Computed properties of Cu2NiS3 (P-6m2)

Cu2NiS3 was derived from Cu2CoSe3 (P-6m2; itself made from CuSe by substitution) by replacing Co by Ni, then replacing Se by S.

How was it computed?
PBE: plane-wave DFT, gave the structure
SevenNet-0: machine-learned potential, relaxed for itself
r2SCAN: meta-GGA DFT, at the PBE geometry

Computing times, on virtual CPUs of a shared Intel Xeon (Granite Rapids) server
Method | k-points | One run
PBE | 10×10×2 | 63 s on 8 CPUs
r2SCAN | 10×10×2 | 5.1 min on 2 CPUs
SevenNet-0 | n/a | under 1 s on 1 CPU
One run is the wall time to compute the 12-atom cell from scratch, at fixed geometry with those k-points, plus any analysis of its bands, orbitals and charges, which differs between methods.

A machine-learned potential finds that this structure, once disturbed, distorts and gains at least 12 meV per atom. The density of states is a broadened average over interpolated bands, and can be 20% or more from the value at the Fermi level itself. The formation energy's elemental references include the S8 molecule. The spins were started parallel, and another order may lie lower.

Where are the atoms?
The crystal is hexagonal (P-6m2). Its primitive cell in POSCAR format:
Cu2NiS3
1.0
3.7557 0 0
-1.8778 3.2525 0
0 0 16.3492
Ni Cu S
2 4 6
Direct
0.6667 0.3333 0.3626
0.6667 0.3333 0.6374
0.6667 0.3333 0
0.3333 0.6667 0.5
0.3333 0.6667 0.8557
0.3333 0.6667 0.1443
0.6667 0.3333 0.5
0.3333 0.6667 0
0 0 0.3193
0 0 0.8113
0 0 0.1887
0 0 0.6807

What is known of its stability?
At 0 K, SevenNet-0 finds it unstable, with imaginary vibration at the zone centre (down to 102i cm⁻¹).

What does the calculation predict?
Method | Formation energy (eV/atom) | Spin moment per atom (μB) | Volume per atom (Å³) | Density of states within 0.4 eV of E_F (states/eV per atom)
PBE | −0.188 | 0.06 | 16.64 | 0.63
SevenNet-0 | −0.192 | n/a | 16.70 | n/a
r2SCAN | n/a | 0.18 | n/a | 0.48

It has no band gap in PBE, and the states at the Fermi level are mainly Ni d and S p.